Trigonal La2Pd6Al from first principles

The starting structure is a calculated one from the Open Quantum Materials Database.

Method
VASP relaxed the cell in r2SCAN, with PBE PAW potentials (Al, Pd, La), a 500 eV cutoff, Gaussian smearing of 0.1 eV. A copy was also relaxed with PBEsol (Quantum ESPRESSO) and the machine-learned potential PET-OMat-S.

Computing times, on virtual CPUs of a shared AMD EPYC server
Method | k-points | One run
r2SCAN (VASP) | 6×6×5 | not given
r2SCAN (GPAW) | 6×6×5 | 22 min on 8 CPUs
PBEsol (Quantum ESPRESSO) | 6×6×5 | not given
MS-B86bl (VASP) | 6×6×5 | not given
PET-OMat-S | n/a | under 1 s on 1 CPU
One run is the wall time to compute the 9-atom cell from scratch, at fixed geometry with those k-points, plus any analysis of its bands, orbitals and charges, which differs between methods.

The density of states is a broadened average over interpolated bands, and can be 20% or more from the value at the Fermi level itself.

Structure
The crystal is trigonal (P-3m1). Its primitive cell in fractional coordinates:
a, b, c = 5.781, 5.781, 5.913 Å; α, β, γ = 90°, 90°, 120°
Al 0 0 0
Pd 0.17 0.83 0.693
Pd 0.83 0.17 0.307
Pd 0.17 0.3401 0.693
Pd 0.83 0.6599 0.307
Pd 0.6599 0.83 0.693
Pd 0.3401 0.17 0.307
La 0.3333 0.6667 0.1979
La 0.6667 0.3333 0.8021

Stability
At 0 K, PET-OMat-S finds no imaginary vibration in a supercell of 72 atoms.

Properties
Formation energy (eV/atom): r2SCAN gives −0.894, PBEsol gives −0.831, PET-OMat-S gives −0.860
Volume per atom (Å³): r2SCAN gives 19.02, PBEsol gives 18.45, PET-OMat-S gives 19.36
Bulk modulus (GPa): PET-OMat-S gives 102
Density of states within 0.4 eV of E_F (states/eV per atom): r2SCAN gives 0.30, PBEsol gives 0.30

It has no band gap in r2SCAN, and the states at the Fermi level are mainly Pd d and Pd p.